Tetragonal Y3ZnAlIn from first principles

This crystal was modelled from Y3ZnAl2 (P4/mmm) by replacing 50% of the Al by In in an ordered pattern.

r2SCAN: meta-GGA DFT, gave the structure
HSE06: hybrid DFT, relaxed for itself
PBEsol: plane-wave DFT, relaxed for itself
PET-OMat-S: machine-learned potential, relaxed for itself

Computing times, on virtual CPUs of a shared AMD EPYC server
Method | k-points | One run
r2SCAN | 7×7×7 | 81 s on 1 CPU
PBEsol | 7×7×7 | 60 s on 1 CPU
r2SCAN+SOC | 7×7×7 | 66 s on 4 CPUs
HSE06 | 7×7×7 | 33 s on 16 CPUs
PET-OMat-S | n/a | under 1 s on 1 CPU
One run is the wall time to compute the 12-atom cell from scratch, at fixed geometry with those k-points, plus any analysis of its bands, orbitals and charges, which differs between methods.

HSE06 tends to make a metal's bands too wide and its moments too large, so a GGA is often nearer to measurement. The density of states is a broadened average over interpolated bands, and can be 20% or more from the value at the Fermi level itself.

{"space_group": "I4/mmm (No. 139)", "abc_angstrom": [5.092, 5.092, 22.403], "angles": [90, 90, 90], "sites": [["In", "4e", 0, 0, 0.3373], ["Al", "4e", 0, 0, 0.1628], ["Zn", "2b", 0, 0, 0.5], ["Zn", "2a", 0, 0, 0], ["Y", "4d", 0, 0.5, 0.25], ["Y", "8g", 0, 0.5, 0.0775]]}

Property | r2SCAN | HSE06 | PBEsol | PET-OMat-S
Formation energy (eV/atom) | −0.499 | −0.503 | −0.453 | −0.440
Volume per atom (Å³) | 24.20 | 24.29 | 23.37 | 24.34
Bulk modulus (GPa) | n/a | 64 | 68 | 60
Density of states within 0.4 eV of E_F (states/eV per atom) | 0.52 | 0.42 | 0.60 | n/a
Shear modulus (GPa) | n/a | 41 | 38 | 31
Debye temperature from elasticity (K) | n/a | 315 | 303 | 274

It has no band gap in r2SCAN, and the states at the Fermi level are mainly Y d. It has none in HSE06 either.

At 0 K, r2SCAN finds no imaginary vibration at the zone centre. Its r2SCAN energy of mixing from Y3ZnAl2 and Y3ZnIn2 in the P4/mmm structure is +11 meV/atom.